Crystal record: SnMo2Te6 (P-3m1)

This crystal was built from SnPt2S6 (P-3m1; itself made from PtS2 by substitution) by replacing S by Te, then replacing Pt by Mo.

We optimised the atoms and lattice with plane-wave rev-vdW-DF2 in VASP, keeping the symmetry.

Computing times, on virtual CPUs of a shared server
Method | k-points | One run
rev-vdW-DF2 (VASP) | 9×9×2 | 3 min on 8 CPUs
r2SCAN+rVV10 (VASP) | 9×9×2 | 34 min on 2 CPUs
One run is the wall time to compute the 9-atom cell from scratch, at fixed geometry with those k-points, plus any analysis of its bands, orbitals and charges, which differs between methods.

The cell's proportions changed by 43% as it relaxed. A machine-learned potential finds that this structure, once disturbed, distorts and gains at least 167 meV per atom. The density of states is a broadened average over interpolated bands, and can be 20% or more from the value at the Fermi level itself. A review of the runs doubts the density of states, as the average over energy may be far from the value at the Fermi level itself, and can even change the other way.

The crystal is trigonal (P-3m1). Its primitive cell in fractional coordinates:
a, b, c = 3.642, 3.642, 21.203 Å; α, β, γ = 90°, 90°, 120°
Te 0.6667 0.3333 0.7443
Te 0.3333 0.6667 0.8963
Te 0.6667 0.3333 0.4243
Te 0.3333 0.6667 0.5757
Te 0.6667 0.3333 0.1037
Te 0.3333 0.6667 0.2557
Sn 0 0 0
Mo 0 0 0.6598
Mo 0 0 0.3402

Property | rev-vdW-DF2
Formation energy (eV/atom) | −0.007
Volume per atom (Å³) | 27.06
Density of states at E_F (states/eV per atom) | 0.62

It has no band gap in rev-vdW-DF2, and the states at the Fermi level are mainly Mo d and Te p.